Relaxed structures: SnGe3Si6

Biaxial strain was applied to SnGe3Si6 in the (100) plane. Positive strain is tensile. Indices refer to the conventional cell of the ordered crystal (Imm2). On the tetragonal axes of the simpler crystal in which Si and Ge aren't told apart, (100) is of the type {100}. The atoms and the rest of the lattice relaxed, so that the only stress is the imposed one.

SnGe3Si6 (Imm2), relaxed in BEEF-vdW (VASP):
{"group": "Imm2", "cell": {"a": 4.0, "b": 4.001, "c": 28.445}, "sites": [["Ge", "2a", 0, 0, 0.1597], ["Ge", "2a", 0, 0, 0.5411], ["Ge", "2b", 0, 0.5, 0.8971], ["Si", "2a", 0, 0, 0.3481], ["Si", "2a", 0, 0, 0.7548], ["Si", "2a", 0, 0, 0.9462], ["Si", "2b", 0, 0.5, 0.3016], ["Si", "2b", 0, 0.5, 0.4926], ["Si", "2b", 0, 0.5, 0.7082], ["Sn", "2b", 0, 0.5, 0.1004]]}

SnGe3Si6 (Imm2), relaxed in LDA (CP2K):
{"group": "Imm2", "cell": {"a": 3.922, "b": 3.922, "c": 27.721}, "sites": [["Ge", "2a", 0, 0, 0.8977], ["Ge", "2b", 0, 0.5, 0.1582], ["Ge", "2b", 0, 0.5, 0.5424], ["Si", "2a", 0, 0, 0.3014], ["Si", "2a", 0, 0, 0.4939], ["Si", "2a", 0, 0, 0.7067], ["Si", "2b", 0, 0.5, 0.3486], ["Si", "2b", 0, 0.5, 0.7539], ["Si", "2b", 0, 0.5, 0.9468], ["Sn", "2a", 0, 0, 0.1003]]}

SnGe3Si6 (Imm2), -3% biaxial strain in the (100) plane, relaxed in r2SCAN (our DFT code):
{"group": "Imm2", "cell": {"a": 3.847, "b": 4.04, "c": 27.29}, "sites": [["Ge", "2a", 0, 0, 0.1034], ["Ge", "2b", 0, 0.5, 0.3398], ["Ge", "2b", 0, 0.5, 0.9578], ["Si", "2a", 0, 0, 0.2932], ["Si", "2a", 0, 0, 0.5077], ["Si", "2a", 0, 0, 0.6991], ["Si", "2b", 0, 0.5, 0.1507], ["Si", "2b", 0, 0.5, 0.5529], ["Si", "2b", 0, 0.5, 0.7447], ["Sn", "2a", 0, 0, 0.9007]]}

SnGe3Si6 (Imm2), -3% biaxial strain in the (100) plane, relaxed in PBEsol (our DFT code):
{"group": "Imm2", "cell": {"a": 3.845, "b": 4.051, "c": 27.198}, "sites": [["Ge", "2a", 0, 0, 0.1038], ["Ge", "2b", 0, 0.5, 0.339], ["Ge", "2b", 0, 0.5, 0.9579], ["Si", "2a", 0, 0, 0.2929], ["Si", "2a", 0, 0, 0.5083], ["Si", "2a", 0, 0, 0.6992], ["Si", "2b", 0, 0.5, 0.1508], ["Si", "2b", 0, 0.5, 0.553], ["Si", "2b", 0, 0.5, 0.7442], ["Sn", "2a", 0, 0, 0.9009]]}

SnGe3Si6 (Imm2), -3% biaxial strain in the (100) plane, relaxed in BEEF-vdW (VASP):
{"group": "Imm2", "cell": {"a": 3.881, "b": 4.072, "c": 27.588}, "sites": [["Ge", "2a", 0, 0, 0.1038], ["Ge", "2b", 0, 0.5, 0.339], ["Ge", "2b", 0, 0.5, 0.9584], ["Si", "2a", 0, 0, 0.2921], ["Si", "2a", 0, 0, 0.5085], ["Si", "2a", 0, 0, 0.699], ["Si", "2b", 0, 0.5, 0.1512], ["Si", "2b", 0, 0.5, 0.5533], ["Si", "2b", 0, 0.5, 0.7442], ["Sn", "2a", 0, 0, 0.9005]]}

SnGe3Si6 (Imm2), -3% biaxial strain in the (100) plane, relaxed in r2SCAN+rVV10 (our DFT code):
{"group": "Imm2", "cell": {"a": 3.838, "b": 4.033, "c": 27.219}, "sites": [["Ge", "2a", 0, 0, 0.3398], ["Ge", "2a", 0, 0, 0.9578], ["Ge", "2b", 0, 0.5, 0.1034], ["Si", "2a", 0, 0, 0.1506], ["Si", "2a", 0, 0, 0.5529], ["Si", "2a", 0, 0, 0.7447], ["Si", "2b", 0, 0.5, 0.2933], ["Si", "2b", 0, 0.5, 0.5077], ["Si", "2b", 0, 0.5, 0.6991], ["Sn", "2b", 0, 0.5, 0.9007]]}

SnGe3Si6 (Imm2), -3% biaxial strain in the (100) plane, relaxed in HSE06 (our DFT code):
{"group": "Imm2", "cell": {"a": 3.845, "b": 4.026, "c": 27.334}, "sites": [["Ge", "2a", 0, 0, 0.3402], ["Ge", "2a", 0, 0, 0.9575], ["Ge", "2b", 0, 0.5, 0.1032], ["Si", "2a", 0, 0, 0.151], ["Si", "2a", 0, 0, 0.5529], ["Si", "2a", 0, 0, 0.7451], ["Si", "2b", 0, 0.5, 0.2933], ["Si", "2b", 0, 0.5, 0.5072], ["Si", "2b", 0, 0.5, 0.6992], ["Sn", "2b", 0, 0.5, 0.9003]]}

SnGe3Si6 (Imm2), -1.5% biaxial strain in the (100) plane, relaxed in r2SCAN (our DFT code):
{"group": "Imm2", "cell": {"a": 3.907, "b": 3.996, "c": 27.712}, "sites": [["Ge", "2a", 0, 0, 0.3406], ["Ge", "2a", 0, 0, 0.958], ["Ge", "2b", 0, 0.5, 0.1028], ["Si", "2a", 0, 0, 0.1512], ["Si", "2a", 0, 0, 0.5532], ["Si", "2a", 0, 0, 0.7454], ["Si", "2b", 0, 0.5, 0.2931], ["Si", "2b", 0, 0.5, 0.5069], ["Si", "2b", 0, 0.5, 0.6988], ["Sn", "2b", 0, 0.5, 0.9]]}

SnGe3Si6 (Imm2), -1.5% biaxial strain in the (100) plane, relaxed in PBEsol (our DFT code):
{"group": "Imm2", "cell": {"a": 3.904, "b": 4.002, "c": 27.619}, "sites": [["Ge", "2a", 0, 0, 0.1031], ["Ge", "2b", 0, 0.5, 0.3402], ["Ge", "2b", 0, 0.5, 0.9582], ["Si", "2a", 0, 0, 0.2927], ["Si", "2a", 0, 0, 0.5075], ["Si", "2a", 0, 0, 0.6987], ["Si", "2b", 0, 0.5, 0.1511], ["Si", "2b", 0, 0.5, 0.5533], ["Si", "2b", 0, 0.5, 0.745], ["Sn", "2a", 0, 0, 0.9003]]}

SnGe3Si6 (Imm2), -1.5% biaxial strain in the (100) plane, relaxed in BEEF-vdW (VASP):
{"group": "Imm2", "cell": {"a": 3.941, "b": 4.029, "c": 28.015}, "sites": [["Ge", "2a", 0, 0, 0.3398], ["Ge", "2a", 0, 0, 0.9586], ["Ge", "2b", 0, 0.5, 0.1032], ["Si", "2a", 0, 0, 0.1517], ["Si", "2a", 0, 0, 0.5535], ["Si", "2a", 0, 0, 0.7449], ["Si", "2b", 0, 0.5, 0.292], ["Si", "2b", 0, 0.5, 0.5077], ["Si", "2b", 0, 0.5, 0.6987], ["Sn", "2b", 0, 0.5, 0.8999]]}

SnGe3Si6 (Imm2), -1.5% biaxial strain in the (100) plane, relaxed in r2SCAN+rVV10 (our DFT code):
{"group": "Imm2", "cell": {"a": 3.898, "b": 3.988, "c": 27.64}, "sites": [["Ge", "2a", 0, 0, 0.3406], ["Ge", "2a", 0, 0, 0.958], ["Ge", "2b", 0, 0.5, 0.1028], ["Si", "2a", 0, 0, 0.1511], ["Si", "2a", 0, 0, 0.5532], ["Si", "2a", 0, 0, 0.7454], ["Si", "2b", 0, 0.5, 0.2931], ["Si", "2b", 0, 0.5, 0.5069], ["Si", "2b", 0, 0.5, 0.6988], ["Sn", "2b", 0, 0.5, 0.9001]]}

SnGe3Si6 (Imm2), -1.5% biaxial strain in the (100) plane, relaxed in HSE06 (our DFT code):
{"group": "Imm2", "cell": {"a": 3.904, "b": 3.993, "c": 27.756}, "sites": [["Ge", "2a", 0, 0, 0.1028], ["Ge", "2b", 0, 0.5, 0.3407], ["Ge", "2b", 0, 0.5, 0.9579], ["Si", "2a", 0, 0, 0.293], ["Si", "2a", 0, 0, 0.5069], ["Si", "2a", 0, 0, 0.6988], ["Si", "2b", 0, 0.5, 0.1513], ["Si", "2b", 0, 0.5, 0.5532], ["Si", "2b", 0, 0.5, 0.7454], ["Sn", "2a", 0, 0, 0.9]]}

SnGe3Si6 (Imm2), +1.5% biaxial strain in the (100) plane, relaxed in r2SCAN (our DFT code):
{"group": "Imm2", "cell": {"a": 3.941, "b": 4.026, "c": 28.556}, "sites": [["Ge", "2a", 0, 0, 0.8978], ["Ge", "2b", 0, 0.5, 0.1585], ["Ge", "2b", 0, 0.5, 0.5415], ["Si", "2a", 0, 0, 0.3018], ["Si", "2a", 0, 0, 0.4937], ["Si", "2a", 0, 0, 0.7073], ["Si", "2b", 0, 0.5, 0.3484], ["Si", "2b", 0, 0.5, 0.754], ["Si", "2b", 0, 0.5, 0.9464], ["Sn", "2a", 0, 0, 0.1006]]}

SnGe3Si6 (Imm2), +1.5% biaxial strain in the (100) plane, relaxed in PBEsol (our DFT code):
{"group": "Imm2", "cell": {"a": 3.926, "b": 4.023, "c": 28.46}, "sites": [["Ge", "2a", 0, 0, 0.8977], ["Ge", "2b", 0, 0.5, 0.1588], ["Ge", "2b", 0, 0.5, 0.5412], ["Si", "2a", 0, 0, 0.3019], ["Si", "2a", 0, 0, 0.4935], ["Si", "2a", 0, 0, 0.7079], ["Si", "2b", 0, 0.5, 0.348], ["Si", "2b", 0, 0.5, 0.7541], ["Si", "2b", 0, 0.5, 0.946], ["Sn", "2a", 0, 0, 0.1009]]}

SnGe3Si6 (Imm2), +1.5% biaxial strain in the (100) plane, relaxed in BEEF-vdW (VASP):
{"group": "Imm2", "cell": {"a": 3.977, "b": 4.061, "c": 28.868}, "sites": [["Ge", "2a", 0, 0, 0.1594], ["Ge", "2a", 0, 0, 0.5409], ["Ge", "2b", 0, 0.5, 0.8973], ["Si", "2a", 0, 0, 0.3478], ["Si", "2a", 0, 0, 0.7546], ["Si", "2a", 0, 0, 0.946], ["Si", "2b", 0, 0.5, 0.3018], ["Si", "2b", 0, 0.5, 0.4928], ["Si", "2b", 0, 0.5, 0.7085], ["Sn", "2b", 0, 0.5, 0.1007]]}

SnGe3Si6 (Imm2), +1.5% biaxial strain in the (100) plane, relaxed in r2SCAN+rVV10 (our DFT code):
{"group": "Imm2", "cell": {"a": 3.931, "b": 4.017, "c": 28.482}, "sites": [["Ge", "2a", 0, 0, 0.8979], ["Ge", "2b", 0, 0.5, 0.1584], ["Ge", "2b", 0, 0.5, 0.5415], ["Si", "2a", 0, 0, 0.3018], ["Si", "2a", 0, 0, 0.4938], ["Si", "2a", 0, 0, 0.7073], ["Si", "2b", 0, 0.5, 0.3484], ["Si", "2b", 0, 0.5, 0.754], ["Si", "2b", 0, 0.5, 0.9464], ["Sn", "2a", 0, 0, 0.1006]]}

SnGe3Si6 (Imm2), +1.5% biaxial strain in the (100) plane, relaxed in HSE06 (our DFT code):
{"group": "Imm2", "cell": {"a": 3.938, "b": 4.023, "c": 28.602}, "sites": [["Ge", "2a", 0, 0, 0.8978], ["Ge", "2b", 0, 0.5, 0.1584], ["Ge", "2b", 0, 0.5, 0.5416], ["Si", "2a", 0, 0, 0.3017], ["Si", "2a", 0, 0, 0.4937], ["Si", "2a", 0, 0, 0.7074], ["Si", "2b", 0, 0.5, 0.3483], ["Si", "2b", 0, 0.5, 0.754], ["Si", "2b", 0, 0.5, 0.9464], ["Sn", "2a", 0, 0, 0.1006]]}

SnGe3Si6 (Imm2), +3% biaxial strain in the (100) plane, relaxed in r2SCAN (our DFT code):
{"group": "Imm2", "cell": {"a": 3.921, "b": 4.085, "c": 28.979}, "sites": [["Ge", "2a", 0, 0, 0.898], ["Ge", "2b", 0, 0.5, 0.1582], ["Ge", "2b", 0, 0.5, 0.5413], ["Si", "2a", 0, 0, 0.3019], ["Si", "2a", 0, 0, 0.4939], ["Si", "2a", 0, 0, 0.7075], ["Si", "2b", 0, 0.5, 0.3482], ["Si", "2b", 0, 0.5, 0.7539], ["Si", "2b", 0, 0.5, 0.9462], ["Sn", "2a", 0, 0, 0.1008]]}

SnGe3Si6 (Imm2), +3% biaxial strain in the (100) plane, relaxed in PBEsol (our DFT code):
{"group": "Imm2", "cell": {"a": 3.899, "b": 4.082, "c": 28.88}, "sites": [["Ge", "2a", 0, 0, 0.8978], ["Ge", "2b", 0, 0.5, 0.1585], ["Ge", "2b", 0, 0.5, 0.5409], ["Si", "2a", 0, 0, 0.3022], ["Si", "2a", 0, 0, 0.4937], ["Si", "2a", 0, 0, 0.7082], ["Si", "2b", 0, 0.5, 0.3477], ["Si", "2b", 0, 0.5, 0.754], ["Si", "2b", 0, 0.5, 0.9457], ["Sn", "2a", 0, 0, 0.1013]]}

SnGe3Si6 (Imm2), +3% biaxial strain in the (100) plane, relaxed in BEEF-vdW (VASP):
{"group": "Imm2", "cell": {"a": 3.957, "b": 4.121, "c": 29.295}, "sites": [["Ge", "2a", 0, 0, 0.8975], ["Ge", "2b", 0, 0.5, 0.1592], ["Ge", "2b", 0, 0.5, 0.5407], ["Si", "2a", 0, 0, 0.302], ["Si", "2a", 0, 0, 0.4929], ["Si", "2a", 0, 0, 0.7087], ["Si", "2b", 0, 0.5, 0.3477], ["Si", "2b", 0, 0.5, 0.7545], ["Si", "2b", 0, 0.5, 0.9459], ["Sn", "2a", 0, 0, 0.101]]}

SnGe3Si6 (Imm2), +3% biaxial strain in the (100) plane, relaxed in r2SCAN+rVV10 (our DFT code):
{"group": "Imm2", "cell": {"a": 3.907, "b": 4.076, "c": 28.903}, "sites": [["Ge", "2a", 0, 0, 0.8981], ["Ge", "2b", 0, 0.5, 0.1582], ["Ge", "2b", 0, 0.5, 0.5413], ["Si", "2a", 0, 0, 0.302], ["Si", "2a", 0, 0, 0.4939], ["Si", "2a", 0, 0, 0.7075], ["Si", "2b", 0, 0.5, 0.3482], ["Si", "2b", 0, 0.5, 0.7538], ["Si", "2b", 0, 0.5, 0.9462], ["Sn", "2a", 0, 0, 0.1009]]}

SnGe3Si6 (Imm2), +3% biaxial strain in the (100) plane, relaxed in HSE06 (our DFT code):
{"group": "Imm2", "cell": {"a": 3.917, "b": 4.082, "c": 29.024}, "sites": [["Ge", "2a", 0, 0, 0.1581], ["Ge", "2a", 0, 0, 0.5415], ["Ge", "2b", 0, 0.5, 0.898], ["Si", "2a", 0, 0, 0.3481], ["Si", "2a", 0, 0, 0.7538], ["Si", "2a", 0, 0, 0.9463], ["Si", "2b", 0, 0.5, 0.3019], ["Si", "2b", 0, 0.5, 0.4939], ["Si", "2b", 0, 0.5, 0.7075], ["Sn", "2b", 0, 0.5, 0.1009]]}

SnGe3Si6 (Imm2), +3% biaxial strain in the (100) plane, relaxed in LDA (CP2K):
{"group": "Imm2", "cell": {"a": 3.865, "b": 4.04, "c": 28.551}, "sites": [["Ge", "2a", 0, 0, 0.8981], ["Ge", "2b", 0, 0.5, 0.1578], ["Ge", "2b", 0, 0.5, 0.5417], ["Si", "2a", 0, 0, 0.302], ["Si", "2a", 0, 0, 0.4942], ["Si", "2a", 0, 0, 0.7075], ["Si", "2b", 0, 0.5, 0.3479], ["Si", "2b", 0, 0.5, 0.7536], ["Si", "2b", 0, 0.5, 0.9461], ["Sn", "2a", 0, 0, 0.1012]]}

SnGe3Si6 (Imm2), +3% biaxial strain in the (100) plane, other dimensions held, relaxed in r2SCAN (our DFT code):
{"group": "Imm2", "cell": {"a": 3.966, "b": 4.085, "c": 28.979}, "sites": [["Ge", "2a", 0, 0, 0.8979], ["Ge", "2b", 0, 0.5, 0.1583], ["Ge", "2b", 0, 0.5, 0.5415], ["Si", "2a", 0, 0, 0.3018], ["Si", "2a", 0, 0, 0.4938], ["Si", "2a", 0, 0, 0.7074], ["Si", "2b", 0, 0.5, 0.3483], ["Si", "2b", 0, 0.5, 0.754], ["Si", "2b", 0, 0.5, 0.9463], ["Sn", "2a", 0, 0, 0.1007]]}

SnGe3Si6 (Imm2), +3% biaxial strain in the (100) plane, other dimensions held, relaxed in PBEsol (our DFT code):
{"group": "Imm2", "cell": {"a": 3.961, "b": 4.082, "c": 28.88}, "sites": [["Ge", "2a", 0, 0, 0.8977], ["Ge", "2b", 0, 0.5, 0.1586], ["Ge", "2b", 0, 0.5, 0.5413], ["Si", "2a", 0, 0, 0.3019], ["Si", "2a", 0, 0, 0.4935], ["Si", "2a", 0, 0, 0.7079], ["Si", "2b", 0, 0.5, 0.348], ["Si", "2b", 0, 0.5, 0.7541], ["Si", "2b", 0, 0.5, 0.946], ["Sn", "2a", 0, 0, 0.101]]}

SnGe3Si6 (Imm2), +3% biaxial strain in the (100) plane, other dimensions held, relaxed in BEEF-vdW (VASP):
{"group": "Imm2", "cell": {"a": 4.001, "b": 4.121, "c": 29.295}, "sites": [["Ge", "2a", 0, 0, 0.8974], ["Ge", "2b", 0, 0.5, 0.1593], ["Ge", "2b", 0, 0.5, 0.5409], ["Si", "2a", 0, 0, 0.3018], ["Si", "2a", 0, 0, 0.4928], ["Si", "2a", 0, 0, 0.7085], ["Si", "2b", 0, 0.5, 0.3477], ["Si", "2b", 0, 0.5, 0.7546], ["Si", "2b", 0, 0.5, 0.946], ["Sn", "2a", 0, 0, 0.1009]]}

SnGe3Si6 (Imm2), +3% biaxial strain in the (100) plane, other dimensions held, relaxed in r2SCAN+rVV10 (our DFT code):
{"group": "Imm2", "cell": {"a": 3.957, "b": 4.076, "c": 28.903}, "sites": [["Ge", "2a", 0, 0, 0.8979], ["Ge", "2b", 0, 0.5, 0.1583], ["Ge", "2b", 0, 0.5, 0.5415], ["Si", "2a", 0, 0, 0.3018], ["Si", "2a", 0, 0, 0.4938], ["Si", "2a", 0, 0, 0.7073], ["Si", "2b", 0, 0.5, 0.3483], ["Si", "2b", 0, 0.5, 0.7539], ["Si", "2b", 0, 0.5, 0.9464], ["Sn", "2a", 0, 0, 0.1007]]}

SnGe3Si6 (Imm2), +3% biaxial strain in the (100) plane, other dimensions held, relaxed in HSE06 (our DFT code):
{"group": "Imm2", "cell": {"a": 3.963, "b": 4.082, "c": 29.024}, "sites": [["Ge", "2a", 0, 0, 0.8978], ["Ge", "2b", 0, 0.5, 0.1583], ["Ge", "2b", 0, 0.5, 0.5417], ["Si", "2a", 0, 0, 0.3017], ["Si", "2a", 0, 0, 0.4938], ["Si", "2a", 0, 0, 0.7074], ["Si", "2b", 0, 0.5, 0.3482], ["Si", "2b", 0, 0.5, 0.754], ["Si", "2b", 0, 0.5, 0.9464], ["Sn", "2a", 0, 0, 0.1007]]}
